Relaxed structures: MgRhPtAl

In MgRhPtAl, one Rh atom in 8 was replaced by Fe or Cu. All runs used one cell of 32 atoms, in which the atoms and the lattice relaxed.

MgRhPtAl (F-43m), relaxed in PBEsol (our DFT code):
{"group": "F-43m", "cell": {"a": 6.086}, "sites": [["Al", "4b", 0, 0, 0.5], ["Mg", "4a", 0, 0, 0], ["Pt", "4c", 0.25, 0.25, 0.25], ["Rh", "4d", 0.25, 0.25, 0.75]]}

MgRhPtAl (F-43m), relaxed in optPBE-vdW (VASP):
{"group": "F-43m", "cell": {"a": 6.166}, "sites": [["Al", "4b", 0, 0, 0.5], ["Mg", "4a", 0, 0, 0], ["Pt", "4c", 0.25, 0.25, 0.25], ["Rh", "4d", 0.25, 0.25, 0.75]]}

MgRhPtAl (F-43m), relaxed in r2SCAN+SOC (our DFT code):
{"group": "F-43m", "cell": {"a": 6.095}, "sites": [["Al", "4b", 0, 0, 0.5], ["Mg", "4a", 0, 0, 0], ["Pt", "4c", 0.25, 0.25, 0.25], ["Rh", "4d", 0.25, 0.25, 0.75]]}

MgRhPtAl (F-43m), relaxed in HSE06 (our DFT code):
{"group": "F-43m", "cell": {"a": 6.085}, "sites": [["Al", "4b", 0, 0, 0.5], ["Mg", "4a", 0, 0, 0], ["Pt", "4c", 0.25, 0.25, 0.25], ["Rh", "4d", 0.25, 0.25, 0.75]]}

Fe substituting for Rh in MgRhPtAl (F-43m), 1 in 8, relaxed in r2SCAN (our DFT code):
{"group": "F-43m", "cell": {"a": 12.168}, "sites": [["Al", "16e", 0.1251, 0.1251, 0.3749], ["Al", "16e", 0.1268, 0.1268, 0.8732], ["Fe", "4d", 0.25, 0.25, 0.75], ["Mg", "16e", 0.1248, 0.1248, 0.1248], ["Mg", "16e", 0.126, 0.126, 0.626], ["Pt", "4a", 0, 0, 0], ["Pt", "4b", 0, 0, 0.5], ["Pt", "24g", 0.0009, 0.25, 0.75], ["Rh", "4c", 0.25, 0.25, 0.25], ["Rh", "24f", 0, 0, 0.2502]]}

Fe substituting for Rh in MgRhPtAl (F-43m), 1 in 8, relaxed in PBEsol (our DFT code):
{"group": "F-43m", "cell": {"a": 12.142}, "sites": [["Al", "16e", 0.1249, 0.1249, 0.3751], ["Al", "16e", 0.1269, 0.1269, 0.8731], ["Fe", "4d", 0.25, 0.25, 0.75], ["Mg", "16e", 0.1247, 0.1247, 0.1247], ["Mg", "16e", 0.1261, 0.1261, 0.6261], ["Pt", "4a", 0, 0, 0], ["Pt", "4b", 0, 0, 0.5], ["Pt", "24g", 0.0004, 0.25, 0.75], ["Rh", "4c", 0.25, 0.25, 0.25], ["Rh", "24f", 0, 0, 0.2502]]}

Fe substituting for Rh in MgRhPtAl (F-43m), 1 in 8, relaxed in optPBE-vdW (VASP):
{"group": "F-43m", "cell": {"a": 12.301}, "sites": [["Al", "16e", 0.1249, 0.1249, 0.3751], ["Al", "16e", 0.1268, 0.1268, 0.8732], ["Fe", "4d", 0.25, 0.25, 0.75], ["Mg", "16e", 0.1247, 0.1247, 0.1247], ["Mg", "16e", 0.126, 0.126, 0.626], ["Pt", "4a", 0, 0, 0], ["Pt", "4b", 0, 0, 0.5], ["Pt", "24g", 0.0008, 0.25, 0.75], ["Rh", "4c", 0.25, 0.25, 0.25], ["Rh", "24f", 0, 0, 0.2502]]}

Fe substituting for Rh in MgRhPtAl (F-43m), 1 in 8, relaxed in r2SCAN+SOC (our DFT code):
{"group": "F-43m", "cell": {"a": 12.162}, "sites": [["Al", "16e", 0.1251, 0.1251, 0.3749], ["Al", "16e", 0.1268, 0.1268, 0.8732], ["Fe", "4d", 0.25, 0.25, 0.75], ["Mg", "16e", 0.1248, 0.1248, 0.1248], ["Mg", "16e", 0.126, 0.126, 0.626], ["Pt", "4a", 0, 0, 0], ["Pt", "4b", 0, 0, 0.5], ["Pt", "24g", 0.0008, 0.25, 0.75], ["Rh", "4c", 0.25, 0.25, 0.25], ["Rh", "24f", 0, 0, 0.2502]]}

Fe substituting for Rh in MgRhPtAl (F-43m), 1 in 8, relaxed in HSE06 (our DFT code):
{"group": "F-43m", "cell": {"a": 12.148}, "sites": [["Al", "16e", 0.1254, 0.1254, 0.3746], ["Al", "16e", 0.1266, 0.1266, 0.8734], ["Fe", "4d", 0.25, 0.25, 0.75], ["Mg", "16e", 0.125, 0.125, 0.125], ["Mg", "16e", 0.126, 0.126, 0.626], ["Pt", "4a", 0, 0, 0], ["Pt", "4b", 0, 0, 0.5], ["Pt", "24g", 0.0012, 0.25, 0.75], ["Rh", "4c", 0.25, 0.25, 0.25], ["Rh", "24f", 0, 0, 0.2502]]}

Cu substituting for Rh in MgRhPtAl (F-43m), 1 in 8, relaxed in r2SCAN (our DFT code):
{"group": "F-43m", "cell": {"a": 12.205}, "sites": [["Al", "16e", 0.1245, 0.1245, 0.8755], ["Al", "16e", 0.1258, 0.1258, 0.3742], ["Cu", "4d", 0.25, 0.25, 0.75], ["Mg", "16e", 0.1255, 0.1255, 0.1255], ["Mg", "16e", 0.1257, 0.1257, 0.6257], ["Pt", "4a", 0, 0, 0], ["Pt", "4b", 0, 0, 0.5], ["Pt", "24g", 0.0008, 0.25, 0.75], ["Rh", "4c", 0.25, 0.25, 0.25], ["Rh", "24f", 0, 0, 0.2502]]}

Cu substituting for Rh in MgRhPtAl (F-43m), 1 in 8, relaxed in PBEsol (our DFT code):
{"group": "F-43m", "cell": {"a": 12.179}, "sites": [["Al", "16e", 0.1245, 0.1245, 0.8755], ["Al", "16e", 0.1257, 0.1257, 0.3743], ["Cu", "4d", 0.25, 0.25, 0.75], ["Mg", "16e", 0.1254, 0.1254, 0.1254], ["Mg", "16e", 0.1258, 0.1258, 0.6258], ["Pt", "4a", 0, 0, 0], ["Pt", "4b", 0, 0, 0.5], ["Pt", "24g", 0.0007, 0.25, 0.75], ["Rh", "4c", 0.25, 0.25, 0.25], ["Rh", "24f", 0, 0, 0.2502]]}

Cu substituting for Rh in MgRhPtAl (F-43m), 1 in 8, relaxed in optPBE-vdW (VASP):
{"group": "F-43m", "cell": {"a": 12.34}, "sites": [["Al", "16e", 0.1242, 0.1242, 0.8758], ["Al", "16e", 0.1258, 0.1258, 0.3742], ["Cu", "4d", 0.25, 0.25, 0.75], ["Mg", "16e", 0.1255, 0.1255, 0.1255], ["Mg", "16e", 0.1256, 0.1256, 0.6256], ["Pt", "4a", 0, 0, 0], ["Pt", "4b", 0, 0, 0.5], ["Pt", "24g", 0.0012, 0.25, 0.75], ["Rh", "4c", 0.25, 0.25, 0.25], ["Rh", "24f", 0, 0, 0.2502]]}

Cu substituting for Rh in MgRhPtAl (F-43m), 1 in 8, relaxed in r2SCAN+SOC (our DFT code):
{"group": "F-43m", "cell": {"a": 12.198}, "sites": [["Al", "16e", 0.1246, 0.1246, 0.8754], ["Al", "16e", 0.1258, 0.1258, 0.3742], ["Cu", "4d", 0.25, 0.25, 0.75], ["Mg", "16e", 0.1255, 0.1255, 0.1255], ["Mg", "16e", 0.1257, 0.1257, 0.6257], ["Pt", "4a", 0, 0, 0], ["Pt", "4b", 0, 0, 0.5], ["Pt", "24g", 0.0007, 0.25, 0.75], ["Rh", "4c", 0.25, 0.25, 0.25], ["Rh", "24f", 0, 0, 0.2502]]}

Cu substituting for Rh in MgRhPtAl (F-43m), 1 in 8, relaxed in HSE06 (our DFT code):
{"group": "F-43m", "cell": {"a": 12.188}, "sites": [["Al", "16e", 0.1245, 0.1245, 0.8755], ["Al", "16e", 0.1264, 0.1264, 0.3736], ["Cu", "4d", 0.25, 0.25, 0.75], ["Mg", "16e", 0.1256, 0.1256, 0.1256], ["Mg", "16e", 0.1256, 0.1256, 0.6256], ["Pt", "4a", 0, 0, 0], ["Pt", "4b", 0, 0, 0.5], ["Pt", "24g", 0.0004, 0.25, 0.75], ["Rh", "4c", 0.25, 0.25, 0.25], ["Rh", "24f", 0, 0, 0.2501]]}
